Relaxed structures: CdCl2

Films of CdCl2 with (001) faces were cut to different thicknesses. Each has the bulk's composition, and bare surfaces. The in-plane lattice was held at the bulk's, and all atoms relaxed.

CdCl2 (Pnnm), relaxed in r2SCAN (VASP):
{"group": "Pnnm", "cell": {"a": 6.017, "b": 6.36, "c": 3.909}, "sites": [["Cd", "2a", 0, 0, 0], ["Cl", "4g", 0.2364, 0.8408, 0.5]]}

The (001) surface of CdCl2 (Pnnm), 3.9 Å film, relaxed in r2SCAN (VASP):
6
Lattice="6.0163 0 0 0 6.3602 0 0 0 14.9377" pbc="T T F"
Cl 4.512 1.59 6.209
Cl 1.504 4.771 6.209
Cd 0 0 7.469
Cd 3.008 3.18 7.468
Cl 1.504 1.59 8.728
Cl 4.512 4.77 8.728

The (001) surface of CdCl2 (Pnnm), 3.9 Å film, relaxed in PBEsol (VASP):
6
Lattice="5.9653 0 0 0 6.3175 0 0 0 14.9377" pbc="T T F"
Cl 4.472 1.578 6.214
Cl 1.493 4.739 6.214
Cd 0 0 7.469
Cd 2.983 3.159 7.469
Cl 1.49 1.581 8.724
Cl 4.476 4.737 8.724

The (001) surface of CdCl2 (Pnnm), 3.9 Å film, relaxed in LDA (CP2K):
6
Lattice="5.8356 0 0 0 6.2313 0 0 0 14.9377" pbc="T T F"
Cl 4.38 1.561 6.177
Cl 1.456 4.671 6.177
Cd 0 0 7.469
Cd 2.918 3.116 7.469
Cl 1.462 1.555 8.761
Cl 4.374 4.676 8.761

The (001) surface of CdCl2 (Pnnm), 5.8 Å film, relaxed in r2SCAN (VASP):
9
Lattice="6.0163 0 0 0 6.3602 0 0 0 16.8754" pbc="T T F"
Cl 4.566 1.329 6.342
Cl 1.45 5.031 6.342
Cd 3.008 3.18 6.647
Cd 0 0 8.438
Cl 1.495 1.995 8.438
Cl 4.521 4.365 8.438
Cd 3.008 3.18 10.229
Cl 4.566 1.329 10.533
Cl 1.45 5.031 10.533

The (001) surface of CdCl2 (Pnnm), 5.8 Å film, relaxed in PBEsol (VASP):
9
Lattice="5.9653 0 0 0 6.3175 0 0 0 16.8754" pbc="T T F"
Cl 4.503 1.308 6.354
Cl 1.463 5.01 6.354
Cd 2.983 3.159 6.676
Cd 0 0 8.438
Cl 1.429 2.015 8.438
Cl 4.537 4.303 8.438
Cd 2.983 3.159 10.2
Cl 4.503 1.308 10.521
Cl 1.463 5.01 10.521

The (001) surface of CdCl2 (Pnnm), 5.8 Å film, relaxed in LDA (CP2K):
9
Lattice="5.8356 0 0 0 6.2313 0 0 0 16.8754" pbc="T T F"
Cl 4.376 1.206 6.373
Cl 1.46 5.026 6.373
Cd 2.918 3.116 6.678
Cd 0 0 8.438
Cl 1.323 2.089 8.438
Cl 4.512 4.143 8.438
Cd 2.918 3.116 10.197
Cl 4.376 1.206 10.502
Cl 1.46 5.026 10.502

The (001) surface of CdCl2 (Pnnm), 7.8 Å film, relaxed in r2SCAN (VASP):
12
Lattice="6.0163 0 0 0 6.3602 0 0 0 18.8131" pbc="T T F"
Cl 4.515 1.593 5.891
Cl 1.502 4.768 5.891
Cd 0 0 7.153
Cd 3.008 3.18 7.154
Cl 1.507 1.587 8.405
Cl 4.509 4.774 8.405
Cl 4.515 1.593 10.408
Cl 1.501 4.767 10.408
Cd 0 0 11.66
Cd 3.008 3.18 11.66
Cl 1.506 1.587 12.923
Cl 4.51 4.773 12.923

The (001) surface of CdCl2 (Pnnm), 7.8 Å film, relaxed in PBEsol (VASP):
12
Lattice="5.9653 0 0 0 6.3175 0 0 0 18.8131" pbc="T T F"
Cl 4.477 1.582 5.845
Cl 1.488 4.735 5.845
Cd 0 0 7.103
Cd 2.983 3.159 7.102
Cl 1.495 1.576 8.354
Cl 4.47 4.742 8.354
Cl 4.478 1.583 10.459
Cl 1.487 4.734 10.459
Cd 0 0 11.711
Cd 2.983 3.159 11.71
Cl 1.495 1.576 12.968
Cl 4.471 4.741 12.968

The (001) surface of CdCl2 (Pnnm), 7.8 Å film, relaxed in LDA (CP2K):
12
Lattice="5.8356 0 0 0 6.2313 0 0 0 18.8131" pbc="T T F"
Cl 4.382 1.563 5.995
Cl 1.454 4.669 5.995
Cd 0 0 7.287
Cd 2.918 3.116 7.287
Cl 1.466 1.551 8.575
Cl 4.369 4.681 8.575
Cl 4.384 1.565 10.238
Cl 1.452 4.666 10.238
Cd 0 0 11.526
Cd 2.918 3.116 11.526
Cl 1.464 1.553 12.818
Cl 4.372 4.678 12.818

The (001) surface of CdCl2 (Pnnm), 9.7 Å film, relaxed in r2SCAN (VASP):
15
Lattice="6.0163 0 0 0 6.3602 0 0 0 20.7507" pbc="T T F"
Cl 4.582 1.304 6.313
Cl 1.434 5.056 6.313
Cd 3.008 3.18 6.72
Cd 0 0 8.258
Cl 1.534 2.071 8.496
Cl 4.482 4.289 8.496
Cl 4.638 1.07 10.375
Cd 3.008 3.18 10.375
Cl 1.378 5.291 10.375
Cl 1.534 2.071 12.255
Cl 4.482 4.289 12.255
Cd 0 0 12.493
Cd 3.008 3.18 14.031
Cl 4.582 1.304 14.438
Cl 1.434 5.056 14.438

The (001) surface of CdCl2 (Pnnm), 9.7 Å film, relaxed in PBEsol (VASP):
15
Lattice="5.9653 0 0 0 6.3175 0 0 0 20.7507" pbc="T T F"
Cl 4.534 1.291 6.342
Cl 1.432 5.026 6.342
Cd 2.983 3.159 6.768
Cd 0 0 8.273
Cl 1.492 2.079 8.52
Cl 4.473 4.238 8.52
Cl 4.589 1.046 10.375
Cd 2.983 3.159 10.375
Cl 1.376 5.272 10.375
Cl 1.492 2.079 12.231
Cl 4.473 4.238 12.231
Cd 0 0 12.477
Cd 2.983 3.159 13.983
Cl 4.534 1.291 14.409
Cl 1.432 5.026 14.409

The (001) surface of CdCl2 (Pnnm), 9.7 Å film, relaxed in LDA (CP2K):
15
Lattice="5.8356 0 0 0 6.2313 0 0 0 20.7507" pbc="T T F"
Cl 4.397 1.199 6.35
Cl 1.439 5.032 6.35
Cd 2.918 3.116 6.768
Cd 0 0 8.286
Cl 1.38 2.136 8.527
Cl 4.455 4.095 8.527
Cl 4.423 0.961 10.375
Cd 2.918 3.116 10.375
Cl 1.413 5.27 10.375
Cl 1.38 2.136 12.224
Cl 4.455 4.095 12.224
Cd 0 0 12.465
Cd 2.918 3.116 13.983
Cl 4.397 1.199 14.401
Cl 1.439 5.032 14.401
